Relaxed structures: NbW

A uniaxial stress strained NbW along [001]. Positive strain is tensile. Indices refer to the conventional cell of the ordered crystal (Amm2). On the cubic axes of the simpler crystal in which Nb and W aren't told apart, [001] is of the type <110>. The atoms and the rest of the lattice relaxed, so that the only stress is the imposed one.

NbW (Amm2), -1.6% uniaxial strain along [001], relaxed in r2SCAN (VASP):
{"group": "Amm2", "cell": {"a": 3.224, "b": 4.615, "c": 13.518}, "sites": [["Nb", "2a", 0, 0, 0.6674], ["Nb", "2a", 0, 0, 0.9972], ["Nb", "2b", 0.5, 0, 0.1689], ["W", "2a", 0, 0, 0.3358], ["W", "2b", 0.5, 0, 0.4967], ["W", "2b", 0.5, 0, 0.8339]]}

NbW (Amm2), -1.6% uniaxial strain along [001], relaxed in PBEsol (VASP):
{"group": "Amm2", "cell": {"a": 3.205, "b": 4.574, "c": 13.413}, "sites": [["Nb", "2a", 0, 0, 0.6673], ["Nb", "2a", 0, 0, 0.9975], ["Nb", "2b", 0.5, 0, 0.1686], ["W", "2a", 0, 0, 0.3355], ["W", "2b", 0.5, 0, 0.4972], ["W", "2b", 0.5, 0, 0.8339]]}

NbW (Amm2), -0.8% uniaxial strain along [001], relaxed in r2SCAN (VASP):
{"group": "Amm2", "cell": {"a": 3.22, "b": 4.592, "c": 13.628}, "sites": [["Nb", "2a", 0, 0, 0.6674], ["Nb", "2a", 0, 0, 0.9971], ["Nb", "2b", 0.5, 0, 0.169], ["W", "2a", 0, 0, 0.3359], ["W", "2b", 0.5, 0, 0.4966], ["W", "2b", 0.5, 0, 0.8339]]}

NbW (Amm2), -0.8% uniaxial strain along [001], relaxed in PBEsol (VASP):
{"group": "Amm2", "cell": {"a": 3.2, "b": 4.553, "c": 13.522}, "sites": [["Nb", "2a", 0, 0, 0.6673], ["Nb", "2a", 0, 0, 0.9975], ["Nb", "2b", 0.5, 0, 0.1687], ["W", "2a", 0, 0, 0.3355], ["W", "2b", 0.5, 0, 0.4971], ["W", "2b", 0.5, 0, 0.8339]]}

NbW (Amm2), +0.8% uniaxial strain along [001], relaxed in r2SCAN (VASP):
{"group": "Amm2", "cell": {"a": 3.211, "b": 4.546, "c": 13.848}, "sites": [["Nb", "2a", 0, 0, 0.6674], ["Nb", "2a", 0, 0, 0.997], ["Nb", "2b", 0.5, 0, 0.1692], ["W", "2a", 0, 0, 0.336], ["W", "2b", 0.5, 0, 0.4965], ["W", "2b", 0.5, 0, 0.8339]]}

NbW (Amm2), +0.8% uniaxial strain along [001], relaxed in PBEsol (VASP):
{"group": "Amm2", "cell": {"a": 3.191, "b": 4.514, "c": 13.74}, "sites": [["Nb", "2a", 0, 0, 0.6673], ["Nb", "2a", 0, 0, 0.9973], ["Nb", "2b", 0.5, 0, 0.1688], ["W", "2a", 0, 0, 0.3357], ["W", "2b", 0.5, 0, 0.4969], ["W", "2b", 0.5, 0, 0.8339]]}

NbW (Amm2), +1.6% uniaxial strain along [001], relaxed in r2SCAN (VASP):
{"group": "Amm2", "cell": {"a": 3.207, "b": 4.526, "c": 13.958}, "sites": [["Nb", "2a", 0, 0, 0.6674], ["Nb", "2a", 0, 0, 0.997], ["Nb", "2b", 0.5, 0, 0.1692], ["W", "2a", 0, 0, 0.3361], ["W", "2b", 0.5, 0, 0.4964], ["W", "2b", 0.5, 0, 0.8339]]}

NbW (Amm2), +1.6% uniaxial strain along [001], relaxed in PBEsol (VASP):
{"group": "Amm2", "cell": {"a": 3.186, "b": 4.496, "c": 13.849}, "sites": [["Nb", "2a", 0, 0, 0.6673], ["Nb", "2a", 0, 0, 0.9973], ["Nb", "2b", 0.5, 0, 0.1689], ["W", "2a", 0, 0, 0.3357], ["W", "2b", 0.5, 0, 0.4969], ["W", "2b", 0.5, 0, 0.8339]]}

NbW (Amm2), +1.6% uniaxial strain along [001], other dimensions held, relaxed in r2SCAN (VASP):
{"group": "Amm2", "cell": {"a": 3.215, "b": 4.569, "c": 13.958}, "sites": [["Nb", "2a", 0, 0, 0.6674], ["Nb", "2a", 0, 0, 0.9968], ["Nb", "2b", 0.5, 0, 0.1694], ["W", "2a", 0, 0, 0.3362], ["W", "2b", 0.5, 0, 0.4963], ["W", "2b", 0.5, 0, 0.8339]]}

NbW (Amm2), +1.6% uniaxial strain along [001], other dimensions held, relaxed in PBEsol (VASP):
{"group": "Amm2", "cell": {"a": 3.196, "b": 4.533, "c": 13.849}, "sites": [["Nb", "2a", 0, 0, 0.6674], ["Nb", "2a", 0, 0, 0.9971], ["Nb", "2b", 0.5, 0, 0.169], ["W", "2a", 0, 0, 0.3358], ["W", "2b", 0.5, 0, 0.4967], ["W", "2b", 0.5, 0, 0.8339]]}
